Relaxed structures: Tl3PO4

The amount of Pb in Tl3PO4 was varied, by putting it in place of one Tl atom in cells of 48, 32 and 16 atoms. In each cell the atoms and the lattice relaxed.

Tl3PO4 (P63), relaxed in SCAN (VASP):
{"group": "P6_3", "cell": {"a": 8.42, "c": 5.046}, "sites": [["O", "2b", "1/3", "2/3", 0.1779], ["O", "6c", 0.1372, 0.5325, 0.5839], ["P", "2b", "1/3", "2/3", 0.4877], ["Tl", "6c", 0.0884, 0.3543, 0.0102]]}

Tl3PO4 (P63), relaxed in HSE06 (our DFT code):
{"group": "P6_3", "cell": {"a": 8.856, "c": 5.129}, "sites": [["O", "2b", "1/3", "2/3", 0.1904], ["O", "6c", 0.1445, 0.5503, 0.5909], ["P", "2b", "1/3", "2/3", 0.4942], ["Tl", "6c", 0.0925, 0.3726, 0.9969]]}

Pb substituting for Tl in Tl3PO4 (P63), 5.56% Pb, relaxed in r2SCAN (our DFT code):
48
Lattice="8.462 0.0088 5.0822 -4.2063 7.4297 5.0552 -4.234 -7.4576 5.0737" pbc="T T T"
Tl -1.899 -2.003 5.07
Tl 2.652 -0.653 5.116
Tl -0.727 2.68 5.111
O -1.428 -4.511 5.498
O 1.063 -4.029 5.525
O -3.91 1.036 5.508
O 4.557 1.04 5.492
O -3.11 3.448 5.515
O 3.012 3.067 5.585
O -4.305 -2.63 5.972
O 0.022 4.957 6.013
O 4.173 -2.519 6.088
Tl -2.36 -5.524 7.611
Tl 0.61 -2.644 7.574
P -4.261 -2.538 7.554
P 4.228 -2.438 7.639
Tl -2.6 0.652 7.61
Tl 5.964 0.727 7.602
Tl 1.953 1.994 7.613
Tl -3.485 4.729 7.646
P 0.024 4.951 7.579
O -4.482 -1.063 7.935
O -2.884 -3.036 8.029
O -5.393 -3.424 8.105
O 5.534 -3.085 8.147
O 4.119 -0.971 8.088
O -1.102 4.01 8.066
O 1.396 4.437 8.068
O -0.222 6.393 8.076
O 3.023 -3.237 8.234
O 0.004 -4.967 8.523
O -4.221 2.432 8.517
O 4.303 2.471 8.526
P 0.074 -4.979 10.077
Pb 3.466 -4.618 10.062
Tl -1.893 -1.977 10.124
Tl -5.793 -0.733 10.124
Tl 2.662 -0.611 10.137
P -4.244 2.436 10.081
P 4.27 2.479 10.09
Tl -0.744 2.648 10.149
Tl 2.332 5.404 10.182
O 1.273 -4.074 10.521
O 2.867 2.941 10.547
O -3.969 0.997 10.578
Tl 1.928 1.897 12.642
Tl 0.696 -2.69 12.687
Tl -2.613 0.636 12.666

Pb substituting for Tl in Tl3PO4 (P63), 5.56% Pb, relaxed in PBEsol (our DFT code):
48
Lattice="8.3458 -0.0164 5.0585 -4.1872 7.3083 5.0593 -4.1634 -7.2987 5.0661" pbc="T T T"
Tl -1.81 -1.901 5.102
Tl 2.535 -0.668 5.057
Tl -0.728 2.59 5.13
O -1.421 -4.396 5.501
O 1.089 -3.928 5.517
O -3.864 1.002 5.517
O 4.439 0.974 5.497
O -3.081 3.438 5.515
O 2.919 3.033 5.57
O -4.231 -2.511 5.916
O 4.119 -2.472 6.027
O 0.014 4.874 5.964
P -4.203 -2.478 7.514
P 0.017 4.859 7.538
Tl -2.333 -5.395 7.639
Tl 0.655 -2.558 7.576
P 4.177 -2.412 7.588
Tl 5.795 0.665 7.613
Tl 1.876 1.923 7.573
Tl -2.6 0.619 7.652
Tl -3.457 4.7 7.652
O -4.548 -1.03 7.94
O -5.272 -3.49 7.998
O -2.784 -2.884 7.978
O -1.093 3.879 8.014
O 1.407 4.374 8.03
O -0.268 6.298 8.047
O 5.562 -2.916 8.07
O 3.906 -0.965 8.061
O 3.061 -3.364 8.156
O 0.015 -4.857 8.504
O -4.198 2.409 8.51
O 4.187 2.419 8.512
P 0.057 -4.875 10.068
Pb 3.433 -4.577 10.087
Tl -1.823 -1.845 10.111
Tl -5.804 -0.697 10.144
P -4.214 2.417 10.087
P 4.178 2.427 10.085
Tl -0.731 2.564 10.111
Tl 2.553 -0.59 10.167
Tl 2.284 5.343 10.164
O 1.267 -3.98 10.537
O -3.947 0.971 10.586
O 2.77 2.879 10.565
Tl 0.687 -2.604 12.677
Tl -2.564 0.639 12.661
Tl 1.845 1.922 12.671

Pb substituting for Tl in Tl3PO4 (P63), 5.56% Pb, relaxed in HSE06 (our DFT code):
48
Lattice="8.769 -0.0147 5.0966 -4.3836 7.7078 5.0758 -4.3739 -7.719 5.1003" pbc="T T T"
Tl -2.023 -2.177 5.082
Tl 2.873 -0.688 5.076
Tl -0.811 2.86 5.113
O 1.151 -4.299 5.549
O 4.661 1.138 5.533
O -1.353 -4.626 5.565
O -4.164 1.132 5.552
O 3.209 3.222 5.608
O -3.231 3.487 5.58
O -4.536 -2.733 6.014
O 0.032 5.139 6.067
O 4.333 -2.628 6.16
Tl 0.661 -2.844 7.515
Tl -2.395 -5.639 7.602
P -4.456 -2.643 7.586
Tl -2.823 0.671 7.607
Tl 6.052 0.763 7.626
Tl 2.078 2.14 7.579
P 0.031 5.131 7.624
P 4.375 -2.551 7.701
Tl -3.587 4.821 7.661
O -3.095 -3.195 8.041
O -4.608 -1.164 7.979
O -1.15 4.269 8.117
O 1.362 4.531 8.124
O -0.117 6.58 8.134
O -5.609 -3.479 8.167
O 5.622 -3.281 8.24
O 4.352 -1.084 8.161
O 3.118 -3.272 8.291
O 0.049 -5.128 8.584
O -4.399 2.518 8.578
O 4.427 2.572 8.602
Pb 3.521 -4.698 10.049
P 0.106 -5.14 10.13
Tl -2.014 -2.132 10.095
Tl 2.823 -0.645 10.128
P -4.393 2.516 10.134
Tl -0.797 2.822 10.134
Tl -5.915 -0.773 10.151
P 4.403 2.566 10.159
Tl 2.348 5.523 10.183
O 1.333 -4.282 10.593
O -4.197 1.068 10.631
O 3.035 3.1 10.639
Tl 0.758 -2.865 12.728
Tl -2.773 0.693 12.663
Tl 2.029 2.036 12.667

Pb substituting for Tl in Tl3PO4 (P63), 8.33% Pb, relaxed in r2SCAN (our DFT code):
32
Lattice="8.4232 -0.0199 -0.0146 -4.228 7.4046 -0.0081 -0.0172 -0.0209 10.1442" pbc="T T T"
Tl 2.337 5.507 -0.005
Tl -1.655 6.763 -0.006
O 4.449 1.021 0.449
O 5.494 3.329 0.404
O 2.992 3.102 0.521
O -0.104 4.821 0.869
Tl 1.866 1.978 2.507
P -0.061 4.883 2.45
Tl 5.767 0.616 2.576
Tl 4.885 4.719 2.557
O 1.345 4.462 2.915
O -0.368 6.335 2.864
O -1.134 3.91 2.978
O 4.19 2.437 3.471
P 4.193 2.427 5.034
Tl -1.686 6.687 5.039
Tl -0.71 2.601 5.082
Tl 2.3 5.442 5.072
O 4.4 0.977 5.521
O 2.837 2.979 5.537
O 5.345 3.331 5.53
O -0.082 4.891 6.055
Tl 4.836 4.735 7.528
Tl 5.853 0.638 7.573
Tl 1.901 1.903 7.567
P -0.001 4.933 7.606
O 1.359 4.381 8.078
O -0.218 6.375 8.1
O -1.138 4.023 8.182
O 4.203 2.453 8.537
P 4.252 2.444 10.092
Pb -0.781 2.743 10.063

Pb substituting for Tl in Tl3PO4 (P63), 8.33% Pb, relaxed in PBEsol (our DFT code):
32
Lattice="8.2962 -0.0181 -0.0163 -4.163 7.2909 -0.0092 -0.019 -0.0234 10.112" pbc="T T T"
Tl 2.346 5.455 0
Tl -1.662 6.667 0.002
O 4.413 0.979 0.446
O 5.399 3.329 0.394
O 2.89 3.032 0.511
O -0.069 4.77 0.844
P -0.048 4.811 2.438
Tl 1.812 1.932 2.521
Tl 5.704 0.584 2.586
Tl 4.811 4.679 2.562
O -1.1 3.787 2.932
O 1.374 4.43 2.912
O -0.414 6.255 2.861
O 4.124 2.391 3.438
P 4.128 2.386 5.012
Tl -1.7 6.591 5.045
Tl -0.695 2.519 5.071
Tl 2.296 5.38 5.085
O 4.373 0.932 5.5
O 2.75 2.907 5.51
O 5.265 3.324 5.504
O -0.078 4.812 6.005
Tl 4.759 4.693 7.522
Tl 5.782 0.623 7.569
Tl 1.834 1.852 7.552
P 0.001 4.857 7.567
O 1.384 4.339 8.038
O -1.12 3.912 8.137
O -0.258 6.302 8.057
O 4.126 2.405 8.489
P 4.174 2.402 10.054
Pb -0.754 2.681 10.055

Pb substituting for Tl in Tl3PO4 (P63), 16.7% Pb, relaxed in r2SCAN (our DFT code):
16
Lattice="-0.0055 -0.0154 4.9664 8.4387 -0.0446 -0.0092 -4.2578 7.5247 -0.0176" pbc="T T T"
O 4.339 1.026 0.479
O 3.017 3.191 0.526
O 5.523 3.265 0.454
O -0.149 4.843 0.91
Tl 5.891 0.647 2.428
Tl 1.927 1.896 2.39
Tl 4.754 4.796 2.411
P -0.056 4.966 2.469
O -0.196 6.443 2.862
O 1.267 4.362 2.967
O -1.238 4.153 3.082
O 4.234 2.47 3.381
P 4.257 2.461 4.932
Pb -0.743 2.781 4.864
Tl 2.302 5.594 4.916
Tl -1.731 6.808 4.894

Pb substituting for Tl in Tl3PO4 (P63), 16.7% Pb, relaxed in PBEsol (our DFT code):
16
Lattice="-0.0036 -0.0146 4.9526 8.3063 -0.0462 -0.0061 -4.1931 7.418 -0.0183" pbc="T T T"
O 4.257 0.974 0.498
O 2.931 3.151 0.534
O 5.448 3.221 0.468
O -0.115 4.801 0.894
Tl 5.835 0.653 2.418
Tl 1.881 1.825 2.38
Tl 4.648 4.746 2.393
P -0.045 4.904 2.465
O -0.185 6.384 2.877
O 1.272 4.281 2.984
O -1.245 4.085 3.055
O 4.159 2.418 3.366
Pb -0.687 2.73 4.838
P 4.18 2.415 4.927
Tl 2.292 5.559 4.894
Tl -1.752 6.696 4.869

Pb substituting for Tl in Tl3PO4 (P63), 16.7% Pb, relaxed in SCAN (VASP):
16
Lattice="-0.0045 -0.014 4.972 8.3165 -0.0595 -0.0077 -4.2098 7.4492 -0.0166" pbc="T T T"
O 4.243 0.994 0.507
O 2.948 3.165 0.543
O 5.449 3.21 0.473
O -0.127 4.802 0.917
Tl 5.836 0.656 2.411
Tl 1.88 1.831 2.386
Tl 4.651 4.749 2.395
P -0.056 4.912 2.475
O -0.182 6.383 2.878
O 1.248 4.289 2.992
O -1.248 4.108 3.071
O 4.158 2.427 3.411
Pb -0.698 2.752 4.853
Tl 2.283 5.57 4.895
Tl -1.752 6.72 4.872
P 4.18 2.425 4.958

Pb substituting for Tl in Tl3PO4 (P63), 16.7% Pb, relaxed in HSE06 (our DFT code):
16
Lattice="-0.011 -0.0243 4.9895 8.6755 -0.0541 -0.0183 -4.3846 7.7516 -0.0259" pbc="T T T"
O 4.434 1.1 0.473
O 3.194 3.303 0.544
O 5.695 3.287 0.468
O -0.198 4.948 0.965
Tl 6.004 0.65 2.376
Tl 2.033 1.995 2.352
Tl 4.885 4.899 2.362
P -0.101 5.092 2.511
O -0.105 6.575 2.892
O 1.146 4.37 3.051
O -1.347 4.403 3.151
O 4.37 2.556 3.411
Pb -0.821 2.962 4.839
Tl 2.36 5.656 4.85
Tl -1.718 7.04 4.836
P 4.399 2.529 4.953
